Relaxed structures: CuIrAl10

Shear strain was applied to CuIrAl10 between [010] and [001]. The strain is the decrease of the right angle between them, in hundredths of a radian. Indices refer to the conventional cell of the ordered crystal (Pmmm). On the tetragonal axes of the simpler crystal in which Cu and Ir aren't told apart, [001] is of the type <001> and [010] is of the type <100>. Only the atoms relaxed in the strained cells.

CuIrAl10 (Pmmm), relaxed in r2SCAN (VASP):
{"group": "Pmmm", "cell": {"a": 2.843, "b": 5.583, "c": 11.41}, "sites": [["Al", "2p", 0.5, 0.2505, 0.5], ["Al", "2q", 0, 0, 0.3235], ["Al", "2r", 0, 0.5, 0.3233], ["Al", "4v", 0.5, 0.2491, 0.1451], ["Cu", "1a", 0, 0, 0], ["Ir", "1e", 0, 0.5, 0]]}

CuIrAl10 (Pmmm), relaxed in PBEsol (VASP):
{"group": "Pmmm", "cell": {"a": 2.856, "b": 5.604, "c": 11.439}, "sites": [["Al", "2p", 0.5, 0.2504, 0.5], ["Al", "2q", 0, 0, 0.3233], ["Al", "2r", 0, 0.5, 0.3225], ["Al", "4v", 0.5, 0.2486, 0.1437], ["Cu", "1a", 0, 0, 0], ["Ir", "1e", 0, 0.5, 0]]}

CuIrAl10 (Pmmm), +2.25% shear strain between [010] and [001], relaxed in r2SCAN (VASP):
{"group": "P2/m", "cell": {"a": 5.582, "b": 2.843, "c": 11.413, "beta": 91.29}, "sites": [["Al", "2m", 0.0005, 0, 0.6764], ["Al", "2m", 0.4991, 0, 0.3235], ["Al", "2n", 0.246, 0.5, 0.8547], ["Al", "2n", 0.2504, 0.5, 0.5], ["Al", "2n", 0.252, 0.5, 0.1446], ["Cu", "1a", 0, 0, 0], ["Ir", "1d", 0.5, 0, 0]]}

CuIrAl10 (Pmmm), +2.25% shear strain between [010] and [001], relaxed in PBEsol (VASP):
{"group": "P2/m", "cell": {"a": 5.605, "b": 2.856, "c": 11.439, "beta": 91.29}, "sites": [["Al", "2m", 0.0008, 0, 0.6766], ["Al", "2m", 0.4988, 0, 0.3228], ["Al", "2n", 0.2451, 0.5, 0.8561], ["Al", "2n", 0.2504, 0.5, 0.5], ["Al", "2n", 0.252, 0.5, 0.1432], ["Cu", "1a", 0, 0, 0], ["Ir", "1d", 0.5, 0, 0]]}

CuIrAl10 (Pmmm), +4.5% shear strain between [010] and [001], relaxed in r2SCAN (VASP):
{"group": "P2/m", "cell": {"a": 5.583, "b": 2.843, "c": 11.415, "beta": 92.58}, "sites": [["Al", "2m", 0.0007, 0, 0.6762], ["Al", "2m", 0.4985, 0, 0.3239], ["Al", "2n", 0.2426, 0.5, 0.8547], ["Al", "2n", 0.2503, 0.5, 0.5], ["Al", "2n", 0.2552, 0.5, 0.1441], ["Cu", "1a", 0, 0, 0], ["Ir", "1d", 0.5, 0, 0]]}

CuIrAl10 (Pmmm), +4.5% shear strain between [010] and [001], relaxed in PBEsol (VASP):
{"group": "P2/m", "cell": {"a": 5.606, "b": 2.856, "c": 11.441, "beta": 92.58}, "sites": [["Al", "2m", 0.0014, 0, 0.6763], ["Al", "2m", 0.4978, 0, 0.3232], ["Al", "2n", 0.2413, 0.5, 0.8561], ["Al", "2n", 0.2503, 0.5, 0.5], ["Al", "2n", 0.2554, 0.5, 0.1426], ["Cu", "1a", 0, 0, 0], ["Ir", "1d", 0.5, 0, 0]]}

CuIrAl10 (Pmmm), +6.75% shear strain between [010] and [001], relaxed in r2SCAN (VASP):
{"group": "P2/m", "cell": {"a": 5.585, "b": 2.843, "c": 11.418, "beta": 93.87}, "sites": [["Al", "2m", 0.0012, 0, 0.6759], ["Al", "2m", 0.4978, 0, 0.3243], ["Al", "2n", 0.239, 0.5, 0.8549], ["Al", "2n", 0.25, 0.5, 0.4999], ["Al", "2n", 0.2584, 0.5, 0.1435], ["Cu", "1a", 0, 0, 0], ["Ir", "1d", 0.5, 0, 0]]}

CuIrAl10 (Pmmm), +6.75% shear strain between [010] and [001], relaxed in PBEsol (VASP):
{"group": "P2/m", "cell": {"a": 5.608, "b": 2.856, "c": 11.444, "beta": 93.87}, "sites": [["Al", "2m", 0.0023, 0, 0.676], ["Al", "2m", 0.4966, 0, 0.3237], ["Al", "2n", 0.2373, 0.5, 0.8564], ["Al", "2n", 0.2501, 0.5, 0.5], ["Al", "2n", 0.259, 0.5, 0.1421], ["Cu", "1a", 0, 0, 0], ["Ir", "1d", 0.5, 0, 0]]}
